Relaxed structures: MnRh

One point defect at a time was put into MnRh: Mn vacancy; Rh vacancy. The perfect cell has 32 atoms. Its lattice was held, and the atoms relaxed.

A neutral Mn vacancy in MnRh (Pm-3m), 32-atom cell, spin-polarized, relaxed in PBEsol:
{"group": "Fm-3m", "cell": {"a": 11.949}, "sites": [["Mn", "4b", 0, 0, 0.5], ["Mn", "8c", 0.25, 0.25, 0.25], ["Mn", "24d", 0, 0.25, 0.25], ["Mn", "24e", 0, 0, 0.247], ["Rh", "32f", 0.1245, 0.1245, 0.1245], ["Rh", "32f", 0.1247, 0.1247, 0.3753]]}

A neutral Rh vacancy in MnRh (Pm-3m), 32-atom cell, spin-polarized, relaxed in PBEsol:
{"group": "Fm-3m", "cell": {"a": 11.949}, "sites": [["Mn", "32f", 0.1204, 0.1204, 0.3796], ["Mn", "32f", 0.126, 0.126, 0.126], ["Rh", "4a", 0, 0, 0], ["Rh", "8c", 0.25, 0.25, 0.25], ["Rh", "24d", 0, 0.25, 0.25], ["Rh", "24e", 0, 0, 0.2471]]}
